Magnetic moments of Li4Ni3AlO8 (R-3m)

The starting structure is Materials Project mp-1222534.

Method
VASP relaxed the atoms and the lattice in PBE+U, with PBE PAW potentials (Li_sv, O, Al, Ni_pv), a 520 eV cutoff, Gaussian smearing of 0.05 eV, U = 6.2 eV on Ni d and 9×9×9 k-points along the computed cell's own vectors. r2SCAN was run once at that geometry, with no U, from the same starting spins. The spins are collinear and spin–orbit coupling is left out, so no moment has an orbital part. An atom's moment is the part within a sphere round it, so the atoms' moments needn't add up to the cell's. In a test, such moments on V to Ni lay typically 0.2 to 0.4 μB from measured ordered moments. In a test, a search of spin orders like the one below ended with antiparallel spins for three in four known antiferromagnets, and with parallel ones for seven in eight ferromagnets.

Computing times, on virtual CPUs of a shared Intel Xeon server
Method | k-points | Work | Runs | Total CPU time
PBE+U (VASP) | 9×9×9 | 1 cell of 16 atoms, relaxed | 10 | 40 h
r2SCAN (VASP) | 9×9×9 | 1 cell of 16 atoms, fixed geometry | 1 | 6.5 h
A total includes any relaxation, mostly from another method's geometry, and further runs for band edges, spin states, other properties or references, whose cells and meshes can differ.

A machine-learned potential finds that the relaxed structure, once disturbed, distorts and gains about 11 meV per atom or more. In a metal, r2SCAN tends to overstate moments. The PBE+U formation energy is against the pure elements, each relaxed by the same method but with no U on Ni. It includes the fitted corrections of Wang et al. (2021) that the Materials Project uses: −0.687 eV for each O and −2.541 eV for each Ni. In a test on known compounds, such values lay typically 0.05 eV per atom from measured enthalpies, and over 0.18 in one case of ten. It doesn't show whether the crystal is stable against other compounds.

Structure
The crystal is trigonal (R-3m). Its 16-atom cell in JSON:
{"lattice_angstrom": [[-2.8748, 0.0, 0.0], [1.4374, -2.4896, 0.0], [1.4374, 0.8299, 19.2089]], "species": ["Li", "Li", "Li", "Li", "O", "O", "O", "O", "O", "O", "O", "O", "Al", "Ni", "Ni", "Ni"], "fractional": [[0.2509, 0.6254, 0.8763], [0.7504, 0.8752, 0.6256], [0.7491, 0.3746, 0.1237], [0.2496, 0.1248, 0.3744], [0.8716, 0.9358, 0.8075], [0.3714, 0.1857, 0.5571], [0.3686, 0.6843, 0.0529], [0.8713, 0.4357, 0.307], [0.6314, 0.3157, 0.9471], [0.1287, 0.5643, 0.693], [0.1284, 0.0642, 0.1925], [0.6286, 0.8143, 0.4429], [0.0, 0.0, 0.0], [0.4996, 0.7498, 0.2494], [0.0, 0.5, 0.5], [0.5004, 0.2502, 0.7506]]}

Spin moments in μB, in the same order of atoms:
PBE+U: 0.00 0.00 0.00 0.00 −0.17 −0.19 0.00 −0.18 0.00 −0.18 −0.17 −0.19 0.00 1.42 1.41 1.42
r2SCAN: 0.00 0.00 0.00 0.00 0.00 −0.01 0.00 −0.01 0.00 −0.01 0.00 −0.01 0.00 1.00 0.99 1.00

Results
Net spin moment of the 16-atom cell: PBE+U gives 3.00 μB, r2SCAN gives 3.00 μB
Formation energy: PBE+U gives −1.894 eV/atom
Volume: PBE+U gives 8.59 Å³ per atom

In PBE+U the state given has parallel spins, and no gap or one of under 0.1 eV. Its spins started with sizes of 3 μB on Ni. The crystal was first relaxed from a start with parallel spins, and two other patterns of signs were then tried at that geometry. The first state is the one given. The nearest other had antiparallel spins that don't cancel, with a net moment of 0.98 μB for this cell, and lay 18 meV per atom of Ni above it. An order that wasn't tried may lie lower. The relaxation kept the symmetry of the atoms and their starting spins. Any distortions of under 0.02 Å were then averaged out.